Computed properties of GaAl2BAs4 (Pmm2)

GaAl2BAs4 was modelled from GaAl2BN4 (Pm; itself made from BN by substitution) by replacing N by As.

How was it computed?
VASP relaxed the cell in PBEsol, with PBE PAW potentials (B, Al, Ga_d, As), a 520 eV cutoff, Gaussian smearing of 0.02 eV. A copy was also relaxed with the machine-learned potential MACE-MPA-0 and r2SCAN (GPAW).

Computing times, on virtual CPUs of a shared Intel Xeon server
Method | k-points | One run
PBEsol (VASP) | 6×7×2 | not given
r2SCAN (GPAW) | 6×7×2 | 3.2 min on 6 CPUs
MACE-MPA-0 | n/a | under 1 s on 1 CPU
One run is the wall time to compute the 8-atom cell from scratch, at fixed geometry with those k-points, plus any analysis of its bands, orbitals and charges, which differs between methods.

What does the calculation predict?
Property | PBEsol | MACE-MPA-0 | r2SCAN
Band gap (eV) | 0.66 | n/a | 1.07
Formation energy (eV/atom) | −0.159 | −0.197 | −0.307
Volume per atom (Å³) | 20.36 | 21.06 | 20.50
Bulk modulus (GPa) | 82 | 76 | n/a

In PBEsol the gap is direct; the valence edge is mainly As p.

What is known of its stability?
At 0 K, PBEsol finds no imaginary vibration at the zone centre.

Where are the atoms?
data_GaAl2BAs4
_symmetry_space_group_name_H-M 'Pmm2'
_symmetry_Int_Tables_number 25
_cell_length_a 3.818
_cell_length_b 3.834
_cell_length_c 11.128
_cell_angle_alpha 90
_cell_angle_beta 90
_cell_angle_gamma 90
loop_
_atom_site_label
_atom_site_fract_x
_atom_site_fract_y
_atom_site_fract_z
B1 0.5 0 0.2306
As1 0 0 0.3304
As2 0.5 0.5 0.5955
As3 0 0 0.8621
As4 0.5 0.5 0.1305
Al1 0 0.5 0.9948
Al2 0.5 0 0.7282
Ga1 0 0.5 0.4631